Zn4S2SeTe (I-4)

The starting structure is that of ZnS (F-43m), with 1/4 of the S replaced by Se and 1/4 of the S replaced by Te in one ordered arrangement.

The geometry is from HSE06 (VASP, 450 eV cutoff) under symmetry constraints. Values from r2SCAN (VASP) and the machine-learned potential SevenNet-0 follow a separate relaxation.

Computing times, on virtual CPUs of a shared AMD EPYC server
Method | k-points | One run
HSE06 (VASP) | 2×2×2 | 8.2 min on 1 CPU
r2SCAN (VASP) | 7×7×7 | 4 min on 8 CPUs
revTPSS (VASP) | 7×7×7 | 9.1 min on 4 CPUs
mTASK (VASP) | 7×7×7 | 9.4 min on 2 CPUs
DD-RSH-CAM (VASP) | 4×4×4 | 14 min on 16 CPUs
SevenNet-0 | n/a | under 1 s on 1 CPU
One run is the wall time to compute the 8-atom cell from scratch, at fixed geometry with those k-points, plus any analysis of its bands, orbitals and charges, which differs between methods. One run of DD-RSH-CAM (VASP) leaves out the run for its permittivity. Semilocal runs correct the energies, forces and stresses of HSE06 (VASP) for a coarse k-mesh, and a single run's time leaves them out.

Spin-orbit coupling is left out of the properties listed below, though the crystal holds Te. The formation energy's elemental references include the S8 molecule. Optical values are for the mean permittivity over polarisations, from direct transitions, broadened by 0.1 eV or more, and lack excitons, local fields and phonons. They have a k-mesh of their own (10×10×10), which can leave them a few per cent off. For HSE06 they come from its own bands, often on a coarser mesh. The onset of absorption is not the band gap. In tests on known crystals, it was typically 23% too low in PBEsol and 8% too low in r2SCAN, but 9% too high with the hybrid HSE06. The HSE06 k-mesh is coarse, which can put its gap about 0.1 eV off.

data_Zn4S2SeTe
_symmetry_space_group_name_H-M 'I-4'
_symmetry_Int_Tables_number 82
_cell_length_a 5.673
_cell_length_b 5.673
_cell_length_c 11.316
_cell_angle_alpha 90
_cell_angle_beta 90
_cell_angle_gamma 90
loop_
_atom_site_label
_atom_site_fract_x
_atom_site_fract_y
_atom_site_fract_z
S1 0.5 0 0.25
S2 0 0 0
Zn1 0.2775 0.239 0.3795
Se1 0 0 0.5
Te1 0 0.5 0.25

Property | Method and value
Band gap (eV) | HSE06 gives 2.53, r2SCAN gives 2.02
Formation energy (eV/atom) | HSE06 gives −0.815, r2SCAN gives −0.814, SevenNet-0 gives −0.674
Volume per atom (Å³) | HSE06 gives 22.76, r2SCAN gives 22.38, SevenNet-0 gives 23.25
Onset of strong absorption (10 per μm), in eV | HSE06 gives 3.91, r2SCAN gives 3.39

In HSE06 the gap is direct; the valence edge is mainly Te p, S p and Se p; the conduction edge is mainly Zn s and S s. All-electron PBEsol in the program FLEUR disagrees on the band gap, giving 1.31 eV. BLYP in the program Quantum ESPRESSO disagrees on the band gap, giving 1.38 eV.

At 0 K, SevenNet-0 finds no imaginary vibration in a supercell of 64 atoms.